Relaxed structures: TaV2Fe3

Films of TaV2Fe3 were cut with (110) or (101) faces. Each has the bulk's composition, and bare surfaces. Indices refer to the conventional cell of the ordered crystal (P4/mmm). The in-plane lattice was held at the bulk's, and all atoms relaxed.

TaV2Fe3 (P4/mmm), relaxed in r2SCAN+rVV10:
{"group": "P4/mmm", "cell": {"a": 2.803, "c": 9.312}, "sites": [["Fe", "1d", 0.5, 0.5, 0.5], ["Fe", "2h", 0.5, 0.5, 0.2063], ["Ta", "1a", 0, 0, 0], ["V", "2g", 0, 0, 0.3408]]}

The (110) surface of TaV2Fe3 (P4/mmm), 9.9 Å film, relaxed in r2SCAN:
30
Lattice="9.3373 0 0 0 3.9737 0 0 0 20.9057" pbc="T T F"
V 3.114 1.987 6.369
V 6.223 1.987 6.369
Ta 0 1.987 6.506
Fe 4.669 0 6.639
Fe 1.742 0 6.656
Fe 7.595 0 6.656
V 3.205 0 8.401
V 6.132 0 8.401
Fe 1.932 1.987 8.467
Fe 4.669 1.987 8.454
Fe 7.406 1.987 8.467
Ta 0 0 8.592
Fe 1.936 0 10.453
Fe 4.669 0 10.453
Fe 7.401 0 10.453
Ta 0 1.987 10.453
V 3.201 1.987 10.453
V 6.136 1.987 10.453
Ta 0 0 12.314
Fe 1.932 1.987 12.439
Fe 7.406 1.987 12.439
V 3.205 0 12.504
V 6.132 0 12.504
Fe 4.669 1.987 12.451
Fe 1.742 0 14.25
Fe 7.595 0 14.25
Fe 4.669 0 14.267
Ta 0 1.987 14.4
V 3.114 1.987 14.537
V 6.223 1.987 14.537

The (110) surface of TaV2Fe3 (P4/mmm), 9.9 Å film, relaxed in PBEsol:
30
Lattice="9.2907 0 0 0 3.9528 0 0 0 20.9057" pbc="T T F"
V 3.107 1.976 6.395
V 6.184 1.976 6.395
Ta 0 1.976 6.541
Fe 4.645 0 6.65
Fe 1.744 0 6.663
Fe 7.546 0 6.663
V 3.191 0 8.413
V 6.1 0 8.413
Fe 1.914 1.976 8.473
Fe 4.645 1.976 8.46
Fe 7.377 1.976 8.473
Ta 0 0 8.591
Fe 1.916 0 10.453
Fe 4.645 0 10.453
Fe 7.374 0 10.453
Ta 0 1.976 10.453
V 3.186 1.976 10.453
V 6.105 1.976 10.453
Ta 0 0 12.314
Fe 1.914 1.976 12.433
Fe 4.645 1.976 12.446
Fe 7.377 1.976 12.433
V 3.191 0 12.493
V 6.1 0 12.493
Fe 1.744 0 14.242
Fe 7.546 0 14.242
Fe 4.645 0 14.256
Ta 0 1.976 14.365
V 3.107 1.976 14.51
V 6.184 1.976 14.51

The (110) surface of TaV2Fe3 (P4/mmm), 9.9 Å film, relaxed in r2SCAN+rVV10:
30
Lattice="9.3128 0 0 0 3.9633 0 0 0 20.9057" pbc="T T F"
V 3.109 1.982 6.371
V 6.204 1.982 6.371
Ta 0 1.982 6.51
Fe 4.656 0 6.645
Fe 1.738 0 6.662
Fe 7.575 0 6.662
V 3.196 0 8.407
V 6.117 0 8.407
Fe 1.923 1.982 8.471
Fe 4.656 1.982 8.459
Fe 7.389 1.982 8.471
Ta 0 0 8.595
Fe 1.929 0 10.453
Fe 4.656 0 10.453
Fe 7.384 0 10.453
Ta 0 1.982 10.453
V 3.192 1.982 10.453
V 6.121 1.982 10.453
Ta 0 0 12.311
Fe 1.923 1.982 12.434
Fe 4.656 1.982 12.447
Fe 7.389 1.982 12.434
V 3.196 0 12.499
V 6.117 0 12.499
Fe 1.738 0 14.244
Fe 7.575 0 14.244
Fe 4.656 0 14.261
Ta 0 1.982 14.396
V 3.109 1.982 14.534
V 6.204 1.982 14.534

The (101) surface of TaV2Fe3 (P4/mmm), 10.7 Å film, relaxed in r2SCAN:
24
Lattice="9.751 0 0 0 2.8099 0 0 0 22.8564" pbc="T T F"
V 5.825 0 6.538
Fe 1.202 1.405 6.799
Ta 8.98 0 7.53
Fe 4.234 1.405 7.451
V 2.277 0 8.146
Fe 6.762 1.405 8.138
V 5.068 0 9.177
Fe 0.622 1.405 9.333
Ta 8.117 0 10.135
Fe 3.252 1.405 10.071
Fe 5.878 1.405 10.874
V 1.466 0 10.971
V 4.238 0 11.886
Fe 9.577 1.405 11.982
Ta 7.338 0 12.721
Fe 2.452 1.405 12.785
Fe 5.082 1.405 13.523
V 0.636 0 13.679
V 3.427 0 14.71
Fe 8.693 1.405 14.718
Ta 6.475 0 15.326
Fe 1.47 1.405 15.406
Fe 4.502 1.405 16.058
V 9.63 0 16.319

The (101) surface of TaV2Fe3 (P4/mmm), 10.7 Å film, relaxed in PBEsol:
24
Lattice="9.702 0 0 0 2.7951 0 0 0 22.8564" pbc="T T F"
V 5.832 0 6.572
Fe 1.238 1.398 6.82
Ta 8.947 0 7.541
Fe 4.237 1.398 7.458
V 2.285 0 8.16
Fe 6.757 1.398 8.171
V 5.049 0 9.194
Fe 0.619 1.398 9.33
Ta 8.081 0 10.139
Fe 3.242 1.398 10.074
Fe 5.861 1.398 10.888
V 1.462 0 10.967
V 4.213 0 11.889
Fe 9.517 1.398 11.969
Ta 7.296 0 12.717
Fe 2.433 1.398 12.783
Fe 5.057 1.398 13.526
V 0.627 0 13.663
V 3.39 0 14.697
Fe 8.621 1.398 14.686
Ta 6.431 0 15.316
Fe 1.439 1.398 15.398
Fe 4.438 1.398 16.036
V 9.546 0 16.285

The (101) surface of TaV2Fe3 (P4/mmm), 10.7 Å film, relaxed in r2SCAN+rVV10:
24
Lattice="9.7253 0 0 0 2.8025 0 0 0 22.8564" pbc="T T F"
V 5.821 0 6.544
Fe 1.207 1.401 6.8
Ta 8.957 0 7.532
Fe 4.224 1.401 7.459
Fe 6.748 1.401 8.149
V 2.273 0 8.152
V 5.055 0 9.181
Fe 0.619 1.401 9.334
Ta 8.097 0 10.136
Fe 3.243 1.401 10.075
Fe 5.865 1.401 10.877
V 1.461 0 10.972
V 4.228 0 11.885
Fe 9.549 1.401 11.98
Ta 7.318 0 12.72
Fe 2.446 1.401 12.781
Fe 5.07 1.401 13.523
V 0.635 0 13.676
V 3.416 0 14.704
Fe 8.666 1.401 14.707
Ta 6.458 0 15.325
Fe 1.465 1.401 15.397
Fe 4.482 1.401 16.056
V 9.594 0 16.313
